Relaxed structures: Hg3S2Se

In Hg3S2Se, every Hg atom was replaced by Mg, Zn or Cd. Each began in the structure of Hg3S2Se, and the atoms and the lattice relaxed within its symmetry.

Mg3S2Se (P-3m1), relaxed in PBE+D3(BJ) (VASP):
{"group": "P-3m1", "cell": {"a": 3.705, "c": 9.078}, "sites": [["Mg", "1b", 0, 0, 0.5], ["Mg", "2d", "1/3", "2/3", 0.8241], ["S", "2d", "1/3", "2/3", 0.3379], ["Se", "1a", 0, 0, 0]]}

Zn3S2Se (C222), relaxed in PBE+D3(BJ) (VASP):
{"group": "C222", "cell": {"a": 3.787, "b": 6.668, "c": 8.785}, "sites": [["S", "4k", 0.25, 0.25, 0.3386], ["Se", "2b", 0, 0.5, 0], ["Zn", "2c", 0, 0.5, 0.5], ["Zn", "4k", 0.25, 0.25, 0.8237]]}

Cd3S2Se (P-3m1), relaxed in PBE+D3(BJ) (VASP):
{"group": "P-3m1", "cell": {"a": 3.894, "c": 9.536}, "sites": [["Cd", "1b", 0, 0, 0.5], ["Cd", "2d", "1/3", "2/3", 0.1755], ["S", "2d", "1/3", "2/3", 0.6621], ["Se", "1a", 0, 0, 0]]}

Cd3S2Se (C2), held on the lattice of Hg3S2Se, relaxed in PBE+D3(BJ) (VASP):
{"group": "C2", "cell": {"a": 7.346, "b": 4.177, "c": 9.594, "beta": 90.83}, "sites": [["Cd", "2b", 0, 0.5107, 0.5], ["Cd", "4c", 0.2431, 0.2415, 0.175], ["S", "4c", 0.249, 0.2472, 0.6615], ["Se", "2a", 0, 0.5121, 0]]}
